Relaxed structures: TaSn2S3Se3

In a sheet of TaSn2S3Se3, one S atom in 9 (site 1 of 3) was replaced by As, Te or I. All runs used one cell of 27 atoms, in which the atoms and the in-plane lattice relaxed.

A sheet of TaSn2S3Se3, relaxed in PBE:
27
Lattice="1.956 -10.7713 0 8.9078 7.1808 0 0 0 16.2135" pbc="T T F"
Se 3.503 -6.781 6.407
Se 2.851 -3.191 6.407
Se 2.199 0.399 6.407
Se 9.2 -2.038 6.588
Se 8.548 1.552 6.588
Se 7.896 5.143 6.588
S 6.623 -4.361 6.888
S 5.971 -0.77 6.888
S 5.319 2.82 6.888
Sn 4.906 -8.381 8.064
Sn 1.332 -7.176 8.054
Sn 4.254 -4.791 8.064
Sn 0.68 -3.585 8.054
Sn 3.602 -1.2 8.064
Sn 0.028 0.005 8.054
Ta 7.88 -5.987 8.344
Ta 7.228 -2.396 8.344
Ta 6.576 1.194 8.344
S 2.703 -8.781 9.533
S 2.051 -5.191 9.533
S 1.399 -1.6 9.533
S 8.676 -3.988 9.6
S 8.024 -0.397 9.6
S 7.372 3.193 9.6
Se 5.804 -6.364 9.756
Se 5.152 -2.773 9.756
Se 4.5 0.817 9.756

As substituting for S (site 1 of 3) in a sheet of TaSn2S3Se3, 1 in 9, relaxed in PBE:
27
Lattice="1.9722 -10.8606 0 8.8298 7.2128 0 0 0 16.2135" pbc="T T F"
Se 3.501 -6.796 6.434
Se 2.203 0.353 6.434
Se 2.82 -3.227 6.517
Se 9.215 -2.066 6.528
Se 8.506 1.566 6.568
Se 7.857 5.145 6.568
S 6.542 -4.464 6.776
S 5.869 -0.761 6.776
S 5.33 2.838 6.899
Ta 7.069 -2.456 7.91
Sn 2.959 2.407 8.005
Sn 1.33 -7.225 8.093
Sn 0.02 -0.009 8.093
Sn 4.202 -4.826 8.161
Sn 3.551 -1.245 8.161
Sn 9.421 3.581 8.19
Ta 6.638 1.276 8.401
Ta 6.005 4.759 8.401
S 2.743 -8.851 9.514
S 8.562 -3.996 9.476
S 7.925 -0.49 9.476
S 2.062 -5.252 9.611
S 1.399 -1.599 9.611
Se 5.788 -6.41 9.701
Se 5.197 -2.796 9.732
Se 4.479 0.795 9.701
As 7.257 3.188 9.971

Te substituting for S (site 1 of 3) in a sheet of TaSn2S3Se3, 1 in 9, relaxed in PBE:
27
Lattice="1.9798 -10.9023 0 8.9687 7.2596 0 0 0 16.2135" pbc="T T F"
Se 3.563 -6.837 6.528
Se 9.358 -2.055 6.513
Se 2.251 0.385 6.528
Se 8.718 1.637 6.644
Se 8.077 5.167 6.644
S 6.524 -4.387 6.688
Se 2.798 -3.246 6.658
S 5.885 -0.868 6.688
S 5.305 2.84 6.731
Ta 7.884 -5.937 7.872
Ta 6.613 1.062 7.872
Sn 4.962 -8.484 8.149
Ta 7.367 -2.416 8.069
Sn 1.364 -7.281 8.175
Sn 0.037 0.027 8.175
Sn 4.242 -4.873 8.251
Sn 3.577 -1.215 8.251
Sn 0.69 -3.629 8.449
S 8.622 -4.038 9.416
S 7.972 -0.457 9.416
S 2.795 -8.877 9.632
Se 5.976 -6.412 9.669
S 2.154 -5.318 9.741
Se 5.287 -2.794 9.677
S 1.467 -1.532 9.741
Se 4.66 0.835 9.669
Te 7.193 3.183 9.862

I substituting for S (site 1 of 3) in a sheet of TaSn2S3Se3, 1 in 9, relaxed in PBE:
27
Lattice="1.991 -10.964 0 8.9888 7.2951 0 0 0 16.2135" pbc="T T F"
Se 3.604 -6.894 6.518
Se 2.82 -3.263 6.506
Se 9.393 -2.07 6.542
Se 2.278 0.412 6.518
S 6.519 -4.387 6.636
S 5.887 -0.911 6.636
Se 8.675 1.598 6.697
Se 8.019 5.209 6.697
S 5.442 2.876 6.996
Ta 7.812 -5.775 7.996
Ta 6.61 0.843 7.996
Ta 7.367 -2.437 8.062
Sn 1.404 -7.328 8.167
Sn 4.229 -4.895 8.177
Sn 0.729 -3.643 8.204
Sn 3.565 -1.24 8.177
Sn 0.065 0.044 8.167
Sn 3.081 2.447 8.153
S 8.669 -4.021 9.443
S 8.029 -0.497 9.443
S 2.849 -8.921 9.621
Se 5.237 -2.824 9.6
Se 5.927 -6.383 9.715
S 2.118 -5.267 9.652
S 1.458 -1.634 9.652
Se 4.631 0.75 9.715
I 7.332 3.219 10.021
